Ca3Zn2Ga (P-3m1)

The starting structure is a calculated one from the Alexandria database (agm005716553).

How was it computed?
Structure relaxed by PBEsol in the program GPAW. Also run on that structure: r2SCAN (VASP). Relaxed separately: the machine-learned potential MACE-MPA-0.

Computing times, on virtual CPUs of a shared Intel Xeon server
Method | k-points | One run
PBEsol (GPAW) | 7×7×3 | 12 min on 6 CPUs
r2SCAN (VASP) | 7×7×3 | not given
MACE-MPA-0 | n/a | under 1 s on 1 CPU
One run is the wall time to compute the 12-atom cell from scratch, at fixed geometry with those k-points, plus any analysis of its bands, orbitals and charges, which differs between methods.

The density of states is a broadened average over interpolated bands, and can be 20% or more from the value at the Fermi level itself.

What does the calculation predict?
Property | Method and value
Formation energy (eV/atom) | PBEsol gives −0.289, MACE-MPA-0 gives −0.326
Volume per atom (Å³) | PBEsol gives 23.61, MACE-MPA-0 gives 24.94
Bulk modulus (GPa) | MACE-MPA-0 gives 31
Density of states within 0.4 eV of E_F (states/eV per atom) | PBEsol gives 0.57, r2SCAN gives 0.52
Highest phonon at Γ (cm⁻¹) | MACE-MPA-0 gives 169

It has no band gap in PBEsol, and the states at the Fermi level are mainly Zn p and Ca d.

What is known of its stability?
At 0 K, PBEsol in the program VASP finds no imaginary vibration at the zone centre.

Where are the atoms?
data_Ca3Zn2Ga
_symmetry_space_group_name_H-M 'P-3m1'
_symmetry_Int_Tables_number 164
_cell_length_a 5.106
_cell_length_b 5.106
_cell_length_c 12.547
_cell_angle_alpha 90
_cell_angle_beta 90
_cell_angle_gamma 120
loop_
_atom_site_label
_atom_site_fract_x
_atom_site_fract_y
_atom_site_fract_z
Ca1 0 0 0.249
Ca2 0.3333 0.6667 0.0823
Ca3 0.6667 0.3333 0.4163
Zn1 0 0 0
Zn2 0 0 0.5
Zn3 0.3333 0.6667 0.3303
Ga1 0.6667 0.3333 0.1693